Relaxed structures: BiSeI

In BiSeI, a fraction x of the I atoms was replaced by Cl. Every composition used one cell of 12 atoms with 4 of these sites, and the atoms and the lattice relaxed.

Bi4Se4I3Cl (Pm), unstable to distortion according to a learned potential, relaxed in PBEsol (VASP):
{"group": "Pm", "cell": {"a": 8.5, "b": 4.142, "c": 10.672, "beta": 91.73}, "sites": [["Bi", "1a", 0.1343, 0, 0.1364], ["Bi", "1a", 0.6182, 0, 0.3591], ["Bi", "1b", 0.3699, 0.5, 0.6198], ["Bi", "1b", 0.8762, 0.5, 0.8718], ["Cl", "1b", 0.4764, 0.5, 0.2009], ["I", "1a", 0.0255, 0, 0.6778], ["I", "1a", 0.5258, 0, 0.8184], ["I", "1b", 0.9722, 0.5, 0.325], ["Se", "1a", 0.3168, 0, 0.442], ["Se", "1a", 0.8287, 0, 0.0497], ["Se", "1b", 0.1833, 0.5, 0.9596], ["Se", "1b", 0.673, 0.5, 0.5394]]}

Bi2Se2ICl (Pmn21), unstable to distortion according to a learned potential, relaxed in r2SCAN (VASP):
{"group": "Pmn2_1", "cell": {"a": 4.141, "b": 8.232, "c": 11.853}, "sites": [["Bi", "2a", 0, 0.1614, 0.3688], ["Bi", "2a", 0, 0.6202, 0.1225], ["Cl", "2a", 0, 0.6948, 0.7251], ["I", "2a", 0, 0.2038, 0.7917], ["Se", "2a", 0, 0.4616, 0.4668], ["Se", "2a", 0, 0.9213, 0.0251]]}

Bi2Se2ICl (Pmn21), unstable to distortion according to a learned potential, relaxed in PBEsol (VASP):
{"group": "Pmn2_1", "cell": {"a": 4.076, "b": 8.066, "c": 11.342}, "sites": [["Bi", "2a", 0, 0.1483, 0.3666], ["Bi", "2a", 0, 0.608, 0.1245], ["Cl", "2a", 0, 0.7002, 0.7163], ["I", "2a", 0, 0.2054, 0.8002], ["Se", "2a", 0, 0.4631, 0.4593], ["Se", "2a", 0, 0.9232, 0.0332]]}

Bi4Se4ICl3 (Pm), unstable to distortion according to a learned potential, relaxed in PBEsol (VASP):
{"group": "Pm", "cell": {"a": 7.758, "b": 4.038, "c": 11.332, "beta": 91.81}, "sites": [["Bi", "1a", 0.1407, 0, 0.1172], ["Bi", "1a", 0.6095, 0, 0.3784], ["Bi", "1b", 0.3711, 0.5, 0.638], ["Bi", "1b", 0.8801, 0.5, 0.8574], ["Cl", "1a", 0.0438, 0, 0.7133], ["Cl", "1a", 0.5476, 0, 0.7835], ["Cl", "1b", 0.4481, 0.5, 0.224], ["I", "1b", 0.9569, 0.5, 0.2951], ["Se", "1a", 0.2862, 0, 0.4721], ["Se", "1a", 0.8103, 0, 0.0245], ["Se", "1b", 0.2111, 0.5, 0.9512], ["Se", "1b", 0.6946, 0.5, 0.5453]]}

BiSeCl (Pnma), relaxed in r2SCAN (VASP):
{"group": "Pnma", "cell": {"a": 7.388, "b": 4.042, "c": 11.807}, "sites": [["Bi", "4c", 0.1228, 0.75, 0.8725], ["Cl", "4c", 0.0503, 0.75, 0.2709], ["Se", "4c", 0.2158, 0.25, 0.0307]]}

BiSeCl (Pnma), relaxed in PBEsol (VASP):
{"group": "Pnma", "cell": {"a": 7.35, "b": 3.993, "c": 11.342}, "sites": [["Bi", "4c", 0.1315, 0.75, 0.8703], ["Cl", "4c", 0.0467, 0.75, 0.2782], ["Se", "4c", 0.215, 0.25, 0.037]]}
